Y5Sc3P8 (R-3m)

Y5Sc3P8 was derived from Y5Sc3As8 (R-3m) by replacing As by P.

We optimised the atoms and lattice with plane-wave r2SCAN in VASP, keeping the symmetry. For comparison we relaxed it with PBEsol (VASP), the machine-learned potential PET-OMAD-S and the hybrid N12-SX (VASP).

Computing times, on virtual CPUs of a shared Intel Xeon server
Method | k-points | One run
r2SCAN (VASP) | 4×4×4 | 5 min on 2 CPUs
PBEsol (VASP) | 4×4×4 | 3.1 min on 2 CPUs
mBJ (VASP) | 4×4×4 | 30 min on 2 CPUs
HSE06 (VASP) | 2×2×2 | 4.4 min on 16 CPUs
N12-SX (VASP) | 2×2×2 | 4.4 min on 16 CPUs
PET-OMAD-S | n/a | under 1 s on 1 CPU
One run is the wall time to compute the 16-atom cell from scratch, at fixed geometry with those k-points, plus any analysis of its bands, orbitals and charges, which differs between methods. Semilocal runs correct the energies, forces and stresses of HSE06 (VASP) and N12-SX (VASP) for a coarse k-mesh, and a single run's time leaves them out.

The formation energy's elemental references include orthorhombic P. N12-SX is a screened hybrid of the Minnesota family, on a nonseparable gradient form that was fitted to molecules and solids.

Trigonal, R-3m (No. 166, hexagonal axes), with a = 7.858 Å, c = 19.225 Å
Sc 9e (0, 1/2, 0)
P 6c (0, 0, 0.2549), 18h (0.1699, 0.3398, 0.0801)
Y 3a (0, 0, 0), 3b (0, 0, 1/2), 9d (0, 1/2, 1/2)

Y has 6 P at 2.78 to 2.83 Å; Sc has 6 P at 2.72 Å.

Property | r2SCAN | PBEsol | PET-OMAD-S | N12-SX
Formation energy (eV/atom) | −1.792 | −1.605 | −1.614 | n/a
Volume per atom (Å³) | 21.42 | 20.54 | 20.57 | 20.83
Bulk modulus (GPa) | 93 | 96 | 87 | n/a
Shear modulus (GPa) | 65 | 62 | 57 | n/a
Debye temperature from elasticity (K) | 477 | 464 | 446 | n/a

It has no band gap in r2SCAN. It has none in HSE06 or N12-SX either. LDA in the program GPAW has no result, as it didn't converge within the allowed steps.

At 0 K, PET-OMAD-S finds no imaginary vibration at the zone centre.